ZrSc5GaTe2 (Amm2)

This crystal was built from Sc6FeTe2 (P-62m) by replacing Fe by Ga, then replacing 16.7% of the Sc by Zr in an ordered pattern.

Structure relaxed by r2SCAN in the program VASP. Relaxed separately: PBEsol (VASP) and the machine-learned potential PET-OMat-S.

Computing times, on virtual CPUs of a shared server
Method | k-points | One run
r2SCAN (VASP) | 5×5×9 | 5.5 min on 2 CPUs
PBEsol (VASP) | 5×5×9 | 4.2 min on 1 CPU
SCAN (VASP) | 5×5×9 | 7.2 min on 2 CPUs
PET-OMat-S | n/a | under 1 s on 1 CPU
One run is the wall time to compute the 9-atom cell from scratch, at fixed geometry with those k-points, plus any analysis of its bands, orbitals and charges, which differs between methods.

The density of states is a broadened average over interpolated bands, and can be 20% or more from the value at the Fermi level itself.

{"space_group": "Amm2 (No. 38)", "abc_angstrom": [3.96, 13.382, 7.646], "angles": [90, 90, 90], "sites": [["Zr", "2b", 0.5, 0, 0.242], ["Sc", "4e", 0.5, 0.3801, 0.3814], ["Sc", "2a", 0, 0, 0.5937], ["Sc", "4d", 0, 0.1951, 0.2], ["Ga", "2a", 0, 0, 0.9966], ["Te", "4e", 0.5, 0.3319, 0.0024]]}

At 0 K, PET-OMat-S finds no imaginary vibration in a supercell of 18 atoms. Its r2SCAN energy of mixing from Sc6GaTe2 and Zr6GaTe2 in the P-62m structure is −17 meV/atom.

Property | Method and value
Formation energy (eV/atom) | r2SCAN gives −0.817, PBEsol gives −0.767, PET-OMat-S gives −0.701
Volume per atom (Å³) | r2SCAN gives 22.51, PBEsol gives 21.69, PET-OMat-S gives 22.59
Bulk modulus (GPa) | PET-OMat-S gives 74
Density of states within 0.4 eV of E_F (states/eV per atom) | r2SCAN gives 0.81, PBEsol gives 0.91

It has no band gap in r2SCAN, and the states at the Fermi level are mainly Sc d. r2SCAN in the program GPAW has no result, as it didn't converge within the allowed steps.